LaRuGe2 (P21/m)

The starting structure is a calculated one, made by putting other elements into a structure from the Materials Project or the Crystallography Open Database and relaxing it with the learned potential PET-OMat.

PBEsol: plane-wave DFT (VASP), gave the structure
MACE-MPA-0: machine-learned potential, relaxed for itself

Computing times, on virtual CPUs of a shared Intel Xeon server
Method | k-points | One run
PBEsol (VASP) | 8×8×5 | not given
r2SCAN (VASP) | 8×8×5 | not given
OFR2 (VASP) | 8×8×5 | not given
MS-B86bl (VASP) | 8×8×5 | not given
MACE-MPA-0 | n/a | under 1 s on 1 CPU
PBEsol+DMFT (w2dynamics) | 8×8×4 | 8.7 min on 8 CPUs
One run is the wall time to compute the 8-atom cell from scratch, at fixed geometry with those k-points, plus any analysis of its bands, orbitals and charges, which differs between methods. DMFT's k-points and times are for primitive cells, which can have fewer atoms, and one run covers its bands and all the iterations of its loop.

The density of states is a broadened average over interpolated bands, and can be 20% or more from the value at the Fermi level itself.

The crystal is monoclinic (P21/m). Its primitive cell in JSON:
{"lattice_angstrom": [[4.5333, 0.0, -0.0307], [0.0, 4.3376, 0.0], [-1.9875, 0.0, 8.222]], "species": ["Ge", "Ge", "Ge", "Ge", "Ru", "Ru", "La", "La"], "fractional": [[0.4486, 0.75, 0.9057], [0.5514, 0.25, 0.0943], [0.8205, 0.75, 0.5016], [0.1795, 0.25, 0.4984], [0.3831, 0.75, 0.6123], [0.6169, 0.25, 0.3877], [0.1096, 0.75, 0.2072], [0.8904, 0.25, 0.7928]]}

Property | Method and value
Formation energy (eV/atom) | PBEsol gives −0.716, MACE-MPA-0 gives −0.691
Volume per atom (Å³) | PBEsol gives 20.18, MACE-MPA-0 gives 20.87
Bulk modulus (GPa) | MACE-MPA-0 gives 102
Density of states at E_F (states/eV per atom) | PBEsol gives 0.41

It has no band gap in PBEsol. Dynamical mean-field theory (PBEsol+DMFT in w2dynamics; U = 4.7 eV and J = 0.62 eV on Ru d; no 4f states) describes the paramagnet at 600 K. Such results depend on U and J. The paramagnet is a Fermi liquid. It has a mass enhancement of 1.1 and no large unscreened d moment.

At 0 K, MACE-MPA-0 finds no imaginary vibration in a supercell of 32 atoms.